Relaxed structures: InBP2

The outermost plane of P on both faces of a (11-20) film of InBP2 was replaced by N, As or Sb. The film has 16 atoms in its cell. They relaxed, at the in-plane lattice that an earlier step gave it.

A (11-20) film of InBP2, about 7 Å thick (on the ordered crystal's own axes), relaxed in PBEsol (VASP):
16
Lattice="6.6068 -0.0001 0 -1.993 5.9609 0 0 0 18.4403" pbc="T T F"
P 3.868 2.522 5.953
In 3.137 0.19 6.668
P -1.165 4.983 6.78
B 5.361 3.011 7.049
In 2.329 2.897 8.03
P -0.117 2.048 8.331
P 2.737 5.302 8.378
B 4.613 5.871 8.416
B 5.61 2.89 10.024
P 3.733 2.322 10.063
P -1.114 5.029 10.109
In 1.332 5.877 10.41
B 6.358 0.03 11.391
P -0.169 2.002 11.66
In 2.141 3.171 11.773
P 2.871 5.503 12.488

A (11-20) film of InBP2, about 7 Å thick (on the ordered crystal's own axes), with N for the outermost P, relaxed in PBEsol (VASP):
16
Lattice="6.6068 -0.0001 0 -1.993 5.9609 0 0 0 19.535" pbc="T T F"
N 3.931 2.365 7.22
In 3.143 0.308 7.277
P -1.237 5.028 7.295
B 5.144 2.895 7.63
In 2.352 2.948 8.641
P 2.814 5.336 8.847
P -0.084 2.044 8.85
B -1.908 5.9 8.981
B -0.911 2.92 10.554
P 3.81 2.356 10.688
P -1.081 5.024 10.685
In 1.356 5.928 10.894
B 4.148 5.876 11.905
P -0.24 2.047 12.24
In 2.146 3.289 12.258
N 2.935 5.345 12.315

A (11-20) film of InBP2, about 7 Å thick (on the ordered crystal's own axes), with As for the outermost P, relaxed in PBEsol (VASP):
16
Lattice="6.6068 -0.0001 0 -1.993 5.9609 0 0 0 19.535" pbc="T T F"
As 3.857 2.546 6.359
In 3.134 0.164 7.183
P -1.165 4.982 7.335
B 5.403 3.031 7.599
In 2.329 2.883 8.573
P -0.12 2.049 8.889
P 2.724 5.298 8.924
B 4.6 5.871 8.964
P 3.72 2.317 10.611
B 5.596 2.89 10.571
P -1.116 5.03 10.646
In 1.333 5.863 10.962
B 6.4 0.05 11.936
P -0.169 2.002 12.2
In 2.137 3.145 12.352
As 2.86 5.526 13.176

A (11-20) film of InBP2, about 7 Å thick (on the ordered crystal's own axes), with Sb for the outermost P, relaxed in PBEsol (VASP):
16
Lattice="6.6068 -0.0001 0 -1.993 5.9609 0 0 0 19.535" pbc="T T F"
Sb 3.852 2.559 6.087
In 3.133 0.086 7.125
P -1.195 4.993 7.346
B 5.457 3.057 7.592
In 2.341 2.871 8.543
P -0.12 2.066 8.902
P 2.708 5.303 8.937
B 4.586 5.89 8.973
P 3.704 2.322 10.598
B 5.583 2.909 10.562
P -1.116 5.047 10.633
In 1.344 5.852 10.992
B 6.453 0.076 11.943
P -0.199 2.013 12.189
In 2.136 3.066 12.41
Sb 2.856 5.539 13.448
